Relaxed structures: Ba2SrS3

In Ba2SrS3, every Sr atom was replaced by Mg or Ca. Each began in the structure of Ba2SrS3, and the atoms and the lattice relaxed within its symmetry.

Ba2SrS3 (Immm), relaxed in PBEsol (Quantum ESPRESSO):
{"group": "Immm", "cell": {"a": 4.389, "b": 6.239, "c": 13.213}, "sites": [["Ba", "4i", 0, 0, 0.3328], ["S", "2d", 0, 0.5, 0], ["S", "4j", 0, 0.5, 0.3422], ["Sr", "2a", 0, 0, 0]]}

Ba2SrS3 (Immm), relaxed in SOGGA11 (VASP):
{"group": "Immm", "cell": {"a": 4.483, "b": 6.358, "c": 13.532}, "sites": [["Ba", "4i", 0, 0, 0.3347], ["S", "2d", 0, 0.5, 0], ["S", "4j", 0, 0.5, 0.341], ["Sr", "2a", 0, 0, 0]]}

Ba2SrS3 (Immm), relaxed in WC (SIESTA):
{"group": "Immm", "cell": {"a": 4.4, "b": 6.252, "c": 13.24}, "sites": [["Ba", "4i", 0, 0, 0.3328], ["S", "2d", 0, 0.5, 0], ["S", "4j", 0, 0.5, 0.3418], ["Sr", "2a", 0, 0, 0]]}

Ba2MgS3 (Immm), unstable to distortion according to a learned potential, relaxed in SOGGA11 (VASP):
{"group": "Immm", "cell": {"a": 4.161, "b": 6.162, "c": 12.917}, "sites": [["Ba", "4i", 0, 0, 0.3325], ["Mg", "2a", 0, 0, 0], ["S", "2d", 0, 0.5, 0], ["S", "4j", 0, 0.5, 0.3641]]}

Ba2MgS3 (Immm), unstable to distortion according to a learned potential, relaxed in WC (SIESTA):
{"group": "Immm", "cell": {"a": 4.173, "b": 6.166, "c": 12.748}, "sites": [["Ba", "4i", 0, 0, 0.3303], ["Mg", "2a", 0, 0, 0], ["S", "2d", 0, 0.5, 0], ["S", "4j", 0, 0.5, 0.3605]]}

Ba2CaS3 (Immm), relaxed in SOGGA11 (VASP):
{"group": "Immm", "cell": {"a": 4.365, "b": 6.253, "c": 13.275}, "sites": [["Ba", "4i", 0, 0, 0.3343], ["Ca", "2a", 0, 0, 0], ["S", "2d", 0, 0.5, 0], ["S", "4j", 0, 0.5, 0.3496]]}

Ba2CaS3 (Immm), relaxed in WC (SIESTA):
{"group": "Immm", "cell": {"a": 4.306, "b": 6.188, "c": 13.037}, "sites": [["Ba", "4i", 0, 0, 0.3319], ["Ca", "2a", 0, 0, 0], ["S", "2d", 0, 0.5, 0], ["S", "4j", 0, 0.5, 0.3499]]}

Ba2CaS3 (Immm), held on the lattice of Ba2SrS3, relaxed in PBEsol (Quantum ESPRESSO):
{"group": "Immm", "cell": {"a": 4.389, "b": 6.239, "c": 13.213}, "sites": [["Ba", "4i", 0, 0, 0.333], ["Ca", "2a", 0, 0, 0], ["S", "2d", 0, 0.5, 0], ["S", "4j", 0, 0.5, 0.3497]]}

Ba2CaS3 (Immm), held on the lattice of Ba2SrS3, relaxed in SOGGA11 (VASP):
{"group": "Immm", "cell": {"a": 4.484, "b": 6.36, "c": 13.539}, "sites": [["Ba", "4i", 0, 0, 0.3378], ["Ca", "2a", 0, 0, 0], ["S", "2d", 0, 0.5, 0], ["S", "4j", 0, 0.5, 0.351]]}

Ba2CaS3 (Immm), held on the lattice of Ba2SrS3, relaxed in WC (SIESTA):
{"group": "Immm", "cell": {"a": 4.4, "b": 6.252, "c": 13.24}, "sites": [["Ba", "4i", 0, 0, 0.333], ["Ca", "2a", 0, 0, 0], ["S", "2d", 0, 0.5, 0], ["S", "4j", 0, 0.5, 0.3492]]}
